Tetragonal Ni4AgCoSn2 from first principles

This crystal was derived from Ni4AgCuSn2 (P4/mmm; itself made from Ni2CuSn by substitution) by replacing Cu by Co.

How was it computed?
PBE: plane-wave DFT (VASP), gave the structure
PET-OMat-S: machine-learned potential, relaxed for itself

Computing times, on virtual CPUs of a shared server
Method | k-points | One run
PBE (VASP) | 9×9×6 | 2.7 min on 4 CPUs
LAK (VASP) | 9×9×6 | 5.7 min on 16 CPUs
PET-OMat-S | n/a | under 1 s on 1 CPU
One run is the wall time to compute the 8-atom cell from scratch, at fixed geometry with those k-points, plus any analysis of its bands, orbitals and charges, which differs between methods.

The density of states is a broadened average over interpolated bands, and can be 20% or more from the value at the Fermi level itself. Bulk Ni4AgCoSn2 was computed with parallel spins. At its relaxed geometry under PBE, one antiparallel start ends about 45 meV per magnetic atom higher, and no other order was tried. A review of the runs doubts the spin moment per atom and density of states from PBEsol (Elk), as the run may have ended in a false, metastable or unconverged electronic or spin state.

What does the calculation predict?
Formation energy (eV/atom): PBE gives −0.024, PET-OMat-S gives −0.025
Spin moment per atom (μB): PBE gives 0.23
Volume per atom (Å³): PBE gives 14.05, PET-OMat-S gives 13.98
Density of states at E_F (states/eV per atom): PBE gives 0.96

It has no band gap in PBE, and the states at the Fermi level are mainly Ni d and Co d. All-electron PBEsol in the program Elk disagrees on the spin moment per atom, giving 0.00 μB. LAK in the program VASP disagrees on the density of states at E_F, giving 0.62 states/eV per atom.

What is known of its stability?
At 0 K, local-orbital LDA in the program SIESTA finds it unstable, with imaginary vibration at the zone centre (down to 37i cm⁻¹).

Where are the atoms?
The crystal is tetragonal (P4/mmm). Its primitive cell in JSON:
{"lattice_angstrom": [[0.0, 0.0, 4.3717], [-4.3717, 0.0, 0.0], [0.0, -5.88, 0.0]], "species": ["Ni", "Ni", "Ni", "Ni", "Co", "Ag", "Sn", "Sn"], "fractional": [[0.0, 0.5, 0.2303], [0.0, 0.5, 0.7697], [0.5, 0.0, 0.7697], [0.5, 0.0, 0.2303], [0.0, 0.0, 0.0], [0.5, 0.5, 0.5], [0.0, 0.0, 0.5], [0.5, 0.5, 0.0]]}